Relaxed structures: Mg2Sn3O8

One point defect at a time was put into Mg2Sn3O8: O vacancy (next to 3 Sn); Mg vacancy (4-fold site). The perfect cell has 26 atoms. Its lattice was held, and the atoms relaxed.

A neutral O vacancy (next to 3 Sn) in Mg2Sn3O8 (P63mc), 26-atom cell, relaxed in r2SCAN (VASP):
{"group": "P3m1", "cell": {"a": 6.254, "c": 9.307}, "sites": [["Mg", "1b", "1/3", "2/3", 0.5287], ["Mg", "1b", "1/3", "2/3", 0.9049], ["Mg", "1c", "2/3", "1/3", 0.0308], ["Mg", "1c", "2/3", "1/3", 0.4128], ["O", "1a", 0, 0, 0.3585], ["O", "1b", "1/3", "2/3", 0.1244], ["O", "1c", "2/3", "1/3", 0.6315], ["O", "3d", 0.0342, 0.5171, 0.3702], ["O", "3d", 0.1709, 0.3417, 0.6388], ["O", "3d", 0.3335, 0.1667, 0.1371], ["O", "3d", 0.5173, 0.0345, 0.875], ["Sn", "3d", 0.1642, 0.3285, 0.2434], ["Sn", "3d", 0.321, 0.1605, 0.7476]]}

A neutral O vacancy (next to 3 Sn) in Mg2Sn3O8 (P63mc), 26-atom cell, relaxed in PBE (VASP):
{"group": "P3m1", "cell": {"a": 6.32, "c": 9.469}, "sites": [["Mg", "1b", "1/3", "2/3", 0.5285], ["Mg", "1b", "1/3", "2/3", 0.9051], ["Mg", "1c", "2/3", "1/3", 0.0307], ["Mg", "1c", "2/3", "1/3", 0.4119], ["O", "1a", 0, 0, 0.3583], ["O", "1b", "1/3", "2/3", 0.1241], ["O", "1c", "2/3", "1/3", 0.6306], ["O", "3d", 0.0343, 0.5171, 0.3705], ["O", "3d", 0.171, 0.3419, 0.6392], ["O", "3d", 0.3339, 0.167, 0.1376], ["O", "3d", 0.5172, 0.0344, 0.8753], ["Sn", "3d", 0.1642, 0.3283, 0.2433], ["Sn", "3d", 0.3218, 0.1609, 0.7471]]}

A neutral Mg vacancy (4-fold site) in Mg2Sn3O8 (P63mc), 26-atom cell, spin-polarized, relaxed in r2SCAN (VASP):
{"group": "P3m1", "cell": {"a": 6.254, "c": 9.307}, "sites": [["Mg", "1b", "1/3", "2/3", 0.5277], ["Mg", "1c", "2/3", "1/3", 0.0478], ["Mg", "1c", "2/3", "1/3", 0.3972], ["O", "1a", 0, 0, 0.3604], ["O", "1a", 0, 0, 0.8516], ["O", "1b", "1/3", "2/3", 0.1346], ["O", "1c", "2/3", "1/3", 0.6176], ["O", "3d", 0.0348, 0.5174, 0.3772], ["O", "3d", 0.1714, 0.3429, 0.6396], ["O", "3d", 0.3405, 0.1702, 0.1465], ["O", "3d", 0.5376, 0.0752, 0.8716], ["Sn", "3d", 0.1659, 0.3319, 0.2458], ["Sn", "3d", 0.3256, 0.1628, 0.7348]]}

A neutral Mg vacancy (4-fold site) in Mg2Sn3O8 (P63mc), 26-atom cell, spin-polarized, relaxed in PBE (VASP):
{"group": "P3m1", "cell": {"a": 6.32, "c": 9.469}, "sites": [["Mg", "1b", "1/3", "2/3", 0.5275], ["Mg", "1c", "2/3", "1/3", 0.046], ["Mg", "1c", "2/3", "1/3", 0.398], ["O", "1a", 0, 0, 0.36], ["O", "1a", 0, 0, 0.8516], ["O", "1b", "1/3", "2/3", 0.1348], ["O", "1c", "2/3", "1/3", 0.6171], ["O", "3d", 0.0347, 0.5174, 0.3772], ["O", "3d", 0.1711, 0.3422, 0.6396], ["O", "3d", 0.3409, 0.1704, 0.1467], ["O", "3d", 0.5363, 0.0725, 0.8708], ["Sn", "3d", 0.1659, 0.3318, 0.2457], ["Sn", "3d", 0.3265, 0.1632, 0.7361]]}
